Relaxed structures: Ti6NiAl2

One point defect at a time was put into Ti6NiAl2: Ti vacancy (13-fold site); Ti vacancy (14-fold site). The perfect cell has 27 atoms. Its lattice was held, and the atoms relaxed.

Ti6NiAl2 (P-62m), relaxed in r2SCAN:
{"group": "P-62m", "cell": {"a": 7.396, "c": 3.068}, "sites": [["Al", "2d", "1/3", "2/3", 0.5], ["Ni", "1a", 0, 0, 0], ["Ti", "3f", 0, 0.3942, 0], ["Ti", "3g", 0, 0.7429, 0.5]]}

Ti6NiAl2 (P-62m), relaxed in PBEsol:
{"group": "P-62m", "cell": {"a": 7.35, "c": 3.038}, "sites": [["Al", "2d", "1/3", "2/3", 0.5], ["Ni", "1a", 0, 0, 0], ["Ti", "3f", 0, 0.6069, 0], ["Ti", "3g", 0, 0.2587, 0.5]]}

A neutral Ti vacancy (13-fold site) in Ti6NiAl2 (P-62m), 27-atom cell, relaxed in r2SCAN:
{"group": "Amm2", "cell": {"a": 9.203, "b": 12.81, "c": 7.396}, "sites": [["Al", "4e", 0.5, 0.1712, 0.505], ["Al", "8f", 0.1541, 0.1576, 0.4958], ["Ni", "2a", 0, 0, 0.9949], ["Ni", "4c", 0.3317, 0, 0.002], ["Ti", "2b", 0.5, 0, 0.7423], ["Ti", "4c", 0.1708, 0, 0.748], ["Ti", "4c", 0.3513, 0, 0.3975], ["Ti", "4d", 0, 0.1964, 0.8061], ["Ti", "4e", 0.5, 0.1265, 0.13], ["Ti", "8f", 0.1653, 0.1309, 0.1246], ["Ti", "8f", 0.3177, 0.199, 0.8027]]}

A neutral Ti vacancy (13-fold site) in Ti6NiAl2 (P-62m), 27-atom cell, relaxed in PBEsol:
{"group": "Amm2", "cell": {"a": 9.115, "b": 12.731, "c": 7.35}, "sites": [["Al", "4e", 0.5, 0.1712, 0.4955], ["Al", "8f", 0.1539, 0.1567, 0.5045], ["Ni", "2a", 0, 0, 0.0027], ["Ni", "4c", 0.3314, 0, 0.9977], ["Ti", "2b", 0.5, 0, 0.2587], ["Ti", "4c", 0.1694, 0, 0.2518], ["Ti", "4c", 0.3511, 0, 0.6044], ["Ti", "4d", 0, 0.1961, 0.1936], ["Ti", "4e", 0.5, 0.1273, 0.8701], ["Ti", "8f", 0.1651, 0.1327, 0.8748], ["Ti", "8f", 0.318, 0.1984, 0.197]]}

A neutral Ti vacancy (14-fold site) in Ti6NiAl2 (P-62m), 27-atom cell, relaxed in r2SCAN (doubtful: the result may have an error that comes from the set-up or the analysis):
{"group": "Amm2", "cell": {"a": 9.203, "b": 12.81, "c": 7.396}, "sites": [["Al", "4d", 0, 0.1676, 0.5014], ["Al", "8f", 0.3291, 0.1673, 0.5001], ["Ni", "2b", 0.5, 0, 0.9976], ["Ni", "4c", 0.1568, 0, 0.9888], ["Ti", "2b", 0.5, 0, 0.3941], ["Ti", "4c", 0.1672, 0, 0.3901], ["Ti", "4c", 0.3394, 0, 0.7428], ["Ti", "4d", 0, 0.1301, 0.1388], ["Ti", "4e", 0.5, 0.1981, 0.8037], ["Ti", "8f", 0.1647, 0.1925, 0.8063], ["Ti", "8f", 0.3301, 0.1261, 0.1276]]}

A neutral Ti vacancy (14-fold site) in Ti6NiAl2 (P-62m), 27-atom cell, relaxed in PBEsol (doubtful: the result may have an error that comes from the set-up or the analysis):
{"group": "Amm2", "cell": {"a": 9.115, "b": 12.731, "c": 7.35}, "sites": [["Al", "4d", 0, 0.1652, 0.497], ["Al", "8f", 0.3292, 0.1672, 0.4996], ["Ni", "2b", 0.5, 0, 0.0034], ["Ni", "4c", 0.1546, 0, 0.0124], ["Ti", "2b", 0.5, 0, 0.608], ["Ti", "4c", 0.1685, 0, 0.6141], ["Ti", "4c", 0.3384, 0, 0.2583], ["Ti", "4d", 0, 0.1322, 0.8607], ["Ti", "4e", 0.5, 0.1976, 0.1953], ["Ti", "8f", 0.1643, 0.1925, 0.1921], ["Ti", "8f", 0.3299, 0.1267, 0.8719]]}
